Computed properties of Ni3Zn3GaPb (Amm2)

This crystal was derived from Ni3Zn3GaSb (Amm2; itself made from Cu3Sn by substitution) by replacing Sb by Pb.

VASP relaxed the cell in PBEsol, with PBE PAW potentials (Ni, Zn, Ga_d, Pb_d), a 450 eV cutoff, Gaussian smearing of 0.1 eV. A copy was also relaxed with the machine-learned potential PET-OMat-S.

Computing times, on virtual CPUs of a shared server
Method | k-points | One run
PBEsol (VASP) | 9×8×8 | 2.4 min on 2 CPUs
r2SCAN (VASP) | 9×8×8 | 3.8 min on 6 CPUs
PET-OMat-S | n/a | under 1 s on 1 CPU
One run is the wall time to compute the 8-atom cell from scratch, at fixed geometry with those k-points, plus any analysis of its bands, orbitals and charges, which differs between methods.

A machine-learned potential finds that this structure, once disturbed, distorts and gains at least 97 meV per atom. The density of states is a broadened average over interpolated bands, and can be 20% or more from the value at the Fermi level itself. The properties listed below are for a state with no moment on Ni.

data_Ni3Zn3GaPb
_symmetry_space_group_name_H-M 'Amm2'
_symmetry_Int_Tables_number 38
_cell_length_a 4.207
_cell_length_b 5.536
_cell_length_c 9.537
_cell_angle_alpha 90
_cell_angle_beta 90
_cell_angle_gamma 90
loop_
_atom_site_label
_atom_site_fract_x
_atom_site_fract_y
_atom_site_fract_z
Ni1 0.5 0.2613 0.4245
Ni2 0 0 0.8298
Zn1 0 0.2485 0.0778
Zn2 0.5 0 0.1378
Ga1 0.5 0 0.693
Pb1 0 0 0.3347

Formation energy (eV/atom): PBEsol gives 0.015, PET-OMat-S gives 0.036
Volume per atom (Å³): PBEsol gives 13.88, PET-OMat-S gives 14.61
Bulk modulus (GPa): PET-OMat-S gives 89
Density of states at E_F (states/eV per atom): PBEsol gives 0.49

It has no band gap in PBEsol, and the states at the Fermi level are mainly Ni d. PBEsol in the program GPAW has no result, as it didn't converge within the allowed steps.

At 0 K, PET-OMat-S finds it unstable, with imaginary vibration in a supercell of 64 atoms (down to 54i cm⁻¹).